Relaxed structures: Na2CeYSe4

In Na2CeYSe4, every Na atom was replaced by Li, Cu or Ag. Each began in the structure of Na2CeYSe4, and the atoms and the lattice relaxed within its symmetry.

Ag2CeYSe4 (C2/m), held on the lattice of Na2CeYSe4, spin-polarized, relaxed in PBEsol:
{"group": "C2/m", "cell": {"a": 13.956, "b": 4.164, "c": 7.216, "beta": 99.93}, "sites": [["Ag", "4i", 0.1861, 0, 0.7204], ["Ce", "2d", 0, 0.5, 0.5], ["Se", "4i", 0.1211, 0, 0.3583], ["Se", "4i", 0.1216, 0.5, 0.8899], ["Y", "2a", 0, 0, 0]]}
